Relaxed structures: Ga2TeSe

One point defect at a time was put into Ga2TeSe: Ga vacancy (next to 1 Ga and 3 Se); Se vacancy; Te vacancy. The perfect cell has 32 atoms. Its lattice was held, and the atoms relaxed.

Ga2TeSe (P-6m2), relaxed in rev-vdW-DF2 (VASP) (doubtful):
{"group": "P-6m2", "cell": {"a": 3.961, "c": 16.373}, "sites": [["Ga", "2g", 0, 0, 0.0745], ["Ga", "2i", "2/3", "1/3", 0.4249], ["Se", "2h", "1/3", "2/3", 0.3576], ["Te", "2i", "2/3", "1/3", 0.1565]]}

Ga2TeSe (P-6m2), relaxed in PBEsol+D3(BJ) (GPAW):
{"group": "P-6m2", "cell": {"a": 3.879, "c": 15.729}, "sites": [["Ga", "2g", 0, 0, 0.0766], ["Ga", "2i", "2/3", "1/3", 0.4229], ["Se", "2h", "1/3", "2/3", 0.3522], ["Te", "2i", "2/3", "1/3", 0.1618]]}

A neutral Ga vacancy (next to 1 Ga and 3 Se) in Ga2TeSe (P-6m2), 32-atom cell, spin-polarized, relaxed in rev-vdW-DF2 (VASP):
{"group": "P3m1", "cell": {"a": 7.922, "c": 16.373}, "sites": [["Ga", "1a", 0, 0, 0.6217], ["Ga", "1c", "2/3", "1/3", 0.0785], ["Ga", "1c", "2/3", "1/3", 0.9283], ["Ga", "3d", 0.0136, 0.5068, 0.5593], ["Ga", "3d", 0.1664, 0.3327, 0.0794], ["Ga", "3d", 0.1676, 0.3353, 0.9291], ["Ga", "3d", 0.5093, 0.0186, 0.406], ["Se", "1b", "1/3", "2/3", 0.3541], ["Se", "1b", "1/3", "2/3", 0.6377], ["Se", "3d", 0.3125, 0.1563, 0.3626], ["Se", "3d", 0.3484, 0.1742, 0.6391], ["Te", "1a", 0, 0, 0.1615], ["Te", "1a", 0, 0, 0.8475], ["Te", "3d", 0.0004, 0.5002, 0.8462], ["Te", "3d", 0.5005, 0.001, 0.1604]]}

A neutral Ga vacancy (next to 1 Ga and 3 Se) in Ga2TeSe (P-6m2), 32-atom cell, spin-polarized, relaxed in PBEsol+D3(BJ) (GPAW):
{"group": "P3m1", "cell": {"a": 7.759, "c": 15.729}, "sites": [["Ga", "1a", 0, 0, 0.0791], ["Ga", "1a", 0, 0, 0.9243], ["Ga", "1b", "1/3", "2/3", 0.6522], ["Ga", "3d", 0.0008, 0.5004, 0.0805], ["Ga", "3d", 0.3152, 0.1576, 0.4039], ["Ga", "3d", 0.3419, 0.171, 0.5614], ["Ga", "3d", 0.5038, 0.0077, 0.9256], ["Se", "1c", "2/3", "1/3", 0.3496], ["Se", "1c", "2/3", "1/3", 0.64], ["Se", "3d", 0.1524, 0.3049, 0.6448], ["Se", "3d", 0.1786, 0.3573, 0.3556], ["Te", "1b", "1/3", "2/3", 0.1661], ["Te", "1b", "1/3", "2/3", 0.8422], ["Te", "3d", 0.3319, 0.1659, 0.1647], ["Te", "3d", 0.3333, 0.1667, 0.8378]]}

A neutral Se vacancy in Ga2TeSe (P-6m2), 32-atom cell, relaxed in rev-vdW-DF2 (VASP) (doubtful: the cell, or its vacuum, may be too small for this result):
31
Lattice="7.922 0 0 -3.961 6.8607 0 0 0 16.373" pbc="T T T"
Ga -1.977 3.426 1.241
Ga 0.01 6.853 1.241
Ga 0.009 0.001 1.25
Ga 1.982 3.419 1.25
Te 1.992 1.135 2.592
Te 5.948 1.143 2.587
Te 0.002 4.565 2.587
Te 3.965 4.569 2.577
Se 4 2.299 5.778
Se -1.973 5.674 5.778
Se 2.025 5.689 5.795
Se 0.174 2.185 6.034
Ga 5.984 1.154 6.829
Ga 0.011 4.528 6.829
Ga 4 4.549 6.926
Ga 2.351 0.927 7.224
Ga 5.204 0.893 9.139
Ga -0.153 5.335 9.139
Ga 3.919 4.596 9.401
Ga 1.77 1.263 9.743
Se 1.934 5.742 10.535
Se 4.016 2.382 10.633
Se -2.037 5.619 10.633
Te 1.978 1.143 13.835
Te 5.955 1.144 13.825
Te 0.004 4.558 13.825
Te 3.954 4.576 13.852
Ga -0.001 0.005 15.187
Ga -1.976 3.426 15.174
Ga 1.974 3.426 15.187
Ga 0.011 6.852 15.162

A neutral Te vacancy in Ga2TeSe (P-6m2), 32-atom cell, relaxed in rev-vdW-DF2 (VASP) (doubtful):
{"group": "P3m1", "cell": {"a": 7.922, "c": 16.373}, "sites": [["Ga", "1a", 0, 0, 0.4257], ["Ga", "1a", 0, 0, 0.5762], ["Ga", "1c", "2/3", "1/3", 0.07], ["Ga", "1c", "2/3", "1/3", 0.9214], ["Ga", "3d", 0.1462, 0.2923, 0.922], ["Ga", "3d", 0.1609, 0.3217, 0.0735], ["Ga", "3d", 0.5004, 0.0008, 0.4267], ["Ga", "3d", 0.5005, 0.001, 0.5773], ["Se", "1b", "1/3", "2/3", 0.3595], ["Se", "1b", "1/3", "2/3", 0.6431], ["Se", "3d", 0.3313, 0.1657, 0.6447], ["Se", "3d", 0.334, 0.167, 0.3585], ["Te", "1a", 0, 0, 0.1647], ["Te", "3d", 0.0004, 0.5002, 0.1517], ["Te", "3d", 0.0038, 0.5019, 0.8446]]}

A neutral Te vacancy in Ga2TeSe (P-6m2), 32-atom cell, relaxed in PBEsol+D3(BJ) (GPAW):
{"group": "P3m1", "cell": {"a": 7.759, "c": 15.729}, "sites": [["Ga", "1a", 0, 0, 0.0723], ["Ga", "1a", 0, 0, 0.9198], ["Ga", "1b", "1/3", "2/3", 0.423], ["Ga", "1b", "1/3", "2/3", 0.5779], ["Ga", "3d", 0.0175, 0.5087, 0.0731], ["Ga", "3d", 0.0568, 0.5284, 0.9175], ["Ga", "3d", 0.3308, 0.1654, 0.5804], ["Ga", "3d", 0.3315, 0.1657, 0.4255], ["Se", "1c", "2/3", "1/3", 0.3557], ["Se", "1c", "2/3", "1/3", 0.6483], ["Se", "3d", 0.1658, 0.3317, 0.3531], ["Se", "3d", 0.1684, 0.3367, 0.6514], ["Te", "1b", "1/3", "2/3", 0.1717], ["Te", "3d", 0.3372, 0.1686, 0.154], ["Te", "3d", 0.3388, 0.1694, 0.8412]]}
